Relaxed structures: Pb2CGe

The amount of P in Pb2CGe was varied, by putting it in place of one Ge atom in cells of 32 and 16 atoms. In each cell the atoms and the lattice relaxed.

P substituting for Ge in Pb2CGe (P-4m2), 12.5% P, relaxed in PBEsol:
{"group": "I-42m", "cell": {"a": 11.454, "c": 11.995}, "sites": [["C", "16j", 0.0015, 0.2487, 0.2481], ["Ge", "2b", 0, 0, 0.5], ["Ge", "4c", 0, 0.5, 0], ["Ge", "8i", 0.2485, 0.2485, 0.5007], ["P", "2a", 0, 0, 0], ["Pb", "8i", 0.1246, 0.1246, 0.3535], ["Pb", "8i", 0.1254, 0.1254, 0.8574], ["Pb", "16j", 0.124, 0.3735, 0.6475]]}

P substituting for Ge in Pb2CGe (P-4m2), 25% P, relaxed in PBEsol:
{"group": "I-4m2", "cell": {"a": 8.108, "c": 11.923}, "sites": [["C", "8h", 0.2475, 0.2525, 0.75], ["Ge", "2a", 0, 0, 0], ["Ge", "4f", 0, 0.5, 0.5019], ["P", "2b", 0, 0, 0.5], ["Pb", "8i", 0, 0.2489, 0.8539], ["Pb", "8i", 0, 0.2509, 0.3544]]}
